Relaxed structures: HfNbS4

One point defect at a time was put into HfNbS4: S vacancy (next to 3 Hf); Hf vacancy; Li interstitial. The perfect cell has 24 atoms. Its lattice was held, and the atoms relaxed.

HfNbS4 (P-3m1), relaxed in rev-vdW-DF2 (CP2K):
{"group": "P-3m1", "cell": {"a": 3.496, "c": 11.658}, "sites": [["Hf", "1a", 0, 0, 0], ["Nb", "1b", 0, 0, 0.5], ["S", "2d", "1/3", "2/3", 0.1292], ["S", "2d", "1/3", "2/3", 0.6285]]}

A neutral S vacancy (next to 3 Hf) in HfNbS4 (P-3m1), 24-atom cell, relaxed in rev-vdW-DF2 (CP2K):
{"group": "P3m1", "cell": {"a": 6.992, "c": 11.658}, "sites": [["Hf", "1b", "1/3", "2/3", 0], ["Hf", "3d", 0.3334, 0.1667, 0.9992], ["Nb", "1b", "1/3", "2/3", 0.4974], ["Nb", "3d", 0.3336, 0.1668, 0.5003], ["S", "1a", 0, 0, 0.6287], ["S", "1c", "2/3", "1/3", 0.3719], ["S", "1c", "2/3", "1/3", 0.8714], ["S", "3d", 0.0016, 0.5008, 0.6282], ["S", "3d", 0.1655, 0.331, 0.3705], ["S", "3d", 0.1666, 0.3332, 0.8716], ["S", "3d", 0.501, 0.0019, 0.1298]]}

A neutral Hf vacancy in HfNbS4 (P-3m1), 24-atom cell, relaxed in rev-vdW-DF2 (CP2K):
{"group": "P-3m1", "cell": {"a": 6.992, "c": 11.658}, "sites": [["Hf", "3e", 0, 0.5, 0], ["Nb", "1b", 0, 0, 0.5], ["Nb", "3f", 0, 0.5, 0.5], ["S", "2d", "1/3", "2/3", 0.3705], ["S", "2d", "1/3", "2/3", 0.8691], ["S", "6i", 0.1665, 0.3331, 0.6289], ["S", "6i", 0.1675, 0.3349, 0.1277]]}

A neutral Li interstitial in HfNbS4 (P-3m1), 24-atom cell, relaxed in r2SCAN+D3(BJ) (VASP):
{"group": "P3m1", "cell": {"a": 7.004, "c": 11.721}, "sites": [["Hf", "1b", "1/3", "2/3", 0.0128], ["Hf", "3d", 0.3352, 0.1676, 0.004], ["Li", "1b", "1/3", "2/3", 0.7454], ["Nb", "1b", "1/3", "2/3", 0.4906], ["Nb", "3d", 0.3293, 0.1647, 0.496], ["S", "1a", 0, 0, 0.1285], ["S", "1a", 0, 0, 0.6225], ["S", "1c", "2/3", "1/3", 0.3732], ["S", "1c", "2/3", "1/3", 0.8758], ["S", "3d", 0.0004, 0.5002, 0.6204], ["S", "3d", 0.1656, 0.3312, 0.3694], ["S", "3d", 0.1681, 0.3363, 0.8777], ["S", "3d", 0.5017, 0.0035, 0.1326]]}

A neutral Li interstitial in HfNbS4 (P-3m1), 24-atom cell, relaxed in PBE+D3(BJ) (GPAW):
{"group": "P3m1", "cell": {"a": 6.937, "c": 11.452}, "sites": [["Hf", "1b", "1/3", "2/3", 0.0122], ["Hf", "3d", 0.3354, 0.1677, 0.0047], ["Li", "1b", "1/3", "2/3", 0.7465], ["Nb", "1b", "1/3", "2/3", 0.4908], ["Nb", "3d", 0.3292, 0.1646, 0.4952], ["S", "1a", 0, 0, 0.1354], ["S", "1a", 0, 0, 0.6267], ["S", "1c", "2/3", "1/3", 0.368], ["S", "1c", "2/3", "1/3", 0.8701], ["S", "3d", 0.1659, 0.3318, 0.3645], ["S", "3d", 0.1671, 0.3343, 0.8722], ["S", "3d", 0.5009, 0.0018, 0.6241], ["S", "3d", 0.5015, 0.0029, 0.139]]}

A neutral Li interstitial in HfNbS4 (P-3m1), 24-atom cell, relaxed in rev-vdW-DF2 (CP2K):
{"group": "P3m1", "cell": {"a": 6.992, "c": 11.658}, "sites": [["Hf", "1b", "1/3", "2/3", 0.013], ["Hf", "3d", 0.3356, 0.1678, 0.0048], ["Li", "1b", "1/3", "2/3", 0.7461], ["Nb", "1b", "1/3", "2/3", 0.4906], ["Nb", "3d", 0.3281, 0.1641, 0.495], ["S", "1a", 0, 0, 0.1317], ["S", "1a", 0, 0, 0.6257], ["S", "1c", "2/3", "1/3", 0.3694], ["S", "1c", "2/3", "1/3", 0.8738], ["S", "3d", 0.1659, 0.3317, 0.3653], ["S", "3d", 0.1674, 0.3348, 0.876], ["S", "3d", 0.5008, 0.0016, 0.6227], ["S", "3d", 0.5016, 0.0032, 0.1358]]}
